Ca5Co2Hg (I4/mcm)

The starting structure is that of Ca5Cu2Cd (I4/mcm), with Cu replaced by Co, and Cd replaced by Hg.

Method
VASP relaxed the atoms and the lattice in PBE, with PBE PAW potentials (Ca_pv, Co, Hg), a 520 eV cutoff, Gaussian smearing of 0.1 eV and 5×5×5 k-points along the computed cell's own vectors. The spins are collinear and spin–orbit coupling is left out, so no moment has an orbital part. An atom's moment is the part within a sphere round it, so the atoms' moments needn't add up to the cell's. In a test, such moments on V to Ni lay typically 0.2 to 0.4 μB from measured ordered moments. In a test, a search of spin orders like the one below ended with antiparallel spins for three in four known antiferromagnets, and with parallel ones for seven in eight ferromagnets.

Computing times, on virtual CPUs of a shared Intel Xeon server
Method | k-points | Work | Runs | Total CPU time
PBE (VASP) | 5×5×5 | 1 cell of 16 atoms, relaxed | 4 | 4.6 h
A total includes any relaxation, mostly from another method's geometry, and further runs for band edges, spin states, other properties or references, whose cells and meshes can differ.

The PBE formation energy is against the pure elements, each relaxed by the same method, and has no fitted corrections. In a test on known compounds, such values lay typically 0.05 eV per atom from measured enthalpies, and over 0.18 in one case of ten. It doesn't show whether the crystal is stable against other compounds.

Structure
The crystal is tetragonal, I4/mcm (No. 140), with a = 7.686 Å, c = 14.912 Å. These and the sites are of the conventional cell, and the computed one has 16 atoms.

Element | Site | Position | Spin moment in PBE (μB)
Ca | 16l | 0.1710, 0.3290, 0.1358 | −0.06
Ca | 4c | 0, 0, 0 | −0.08
Co | 8h | 0.3982, 0.1018, 0 | 1.24
Hg | 4a | 0, 0, 1/4 | 0.03

Results
Net spin moment of the 16-atom cell: PBE gives 4.02 μB
Formation energy: PBE gives −0.061 eV/atom
Volume: PBE gives 27.53 Å³ per atom

In PBE the state given has parallel spins, and no gap or one of under 0.1 eV. Its spins started with sizes of 2.5 μB on Co. The crystal was first relaxed from a start with parallel spins, and two other patterns of signs were then tried at that geometry. The first state is the one given. The nearest other had antiparallel spins that cancel, and lay 17 meV per atom of Co above it. An order that wasn't tried may lie lower. The relaxation kept the symmetry of the atoms and their starting spins. Any distortions of under 0.02 Å were then averaged out.